Relaxed structures: Pb2HfZrO6

One point defect at a time was put into Pb2HfZrO6: O vacancy (3-fold site); Pb vacancy (site 2 of 2). The perfect cell has 30 atoms. Its lattice was held, and the atoms relaxed.

A neutral O vacancy (3-fold site) in Pb2HfZrO6 (R3m), 30-atom cell, relaxed in PBE (Quantum ESPRESSO):
29
Lattice="0 0 5.9142 -4.157 -2.9921 -2.9571 8.6187 -11.9744 0" pbc="T T T"
O 4.485 -13.524 -1.413
O 0.06 -7.484 -1.444
O 6.452 -12.069 0
Zr 8.51 -11.885 0
Hf 4.336 -11.844 0
Pb 2.236 -8.207 0
Zr -0.108 -5.873 0
Pb 1.68 -2.717 0
Pb -2.418 -2.588 0
O 4.485 -13.524 1.413
O 0.06 -7.484 1.444
O 4.409 -7.503 1.38
O 0.019 -1.579 1.421
O 0.205 -4.504 1.496
O 4.387 -10.561 1.583
Pb 6.179 -11.575 2.957
Pb 2.239 -11.454 2.957
O 6.45 -9.144 2.957
O 2.274 -8.99 2.957
Hf 0.243 -8.802 2.957
Zr 4.382 -8.773 2.957
Pb 2.006 -5.588 2.957
O -2.118 -3.156 2.957
O 2.081 -3.061 2.957
Hf -0.11 -2.933 2.957
O 4.387 -10.561 4.331
O 0.205 -4.504 4.418
O 4.409 -7.503 4.534
O 0.019 -1.579 4.494

A neutral Pb vacancy (site 2 of 2) in Pb2HfZrO6 (R3m), 30-atom cell, spin-polarized, relaxed in PBE (Quantum ESPRESSO):
29
Lattice="0 0 5.9142 -4.157 -2.9921 -2.9571 8.6187 -11.9744 0" pbc="T T T"
O 4.524 -13.51 -1.396
O 0.204 -7.528 -1.416
O 6.487 -12.098 0
Hf 4.304 -11.825 0
Zr 8.509 -11.822 0
Pb 1.953 -8.559 0
O 2.195 -6.095 0
Hf 4.296 -5.969 0
Zr 0.017 -5.869 0
Pb -2.374 -2.546 0
Pb 1.826 -2.536 0
O 4.524 -13.51 1.396
O 0.204 -7.528 1.416
O 0.104 -1.543 1.415
O 4.47 -10.523 1.55
O 4.292 -7.435 1.489
O 0.154 -4.528 1.549
Pb 6.172 -11.497 2.957
O 6.448 -9.099 2.957
O 2.229 -8.92 2.957
Zr 4.286 -8.877 2.957
Pb 1.922 -5.593 2.957
O -2.064 -3.103 2.957
O 2.134 -3.103 2.957
Hf -0.029 -2.882 2.957
O 4.47 -10.523 4.364
O 4.292 -7.435 4.425
O 0.154 -4.528 4.365
O 0.104 -1.543 4.499
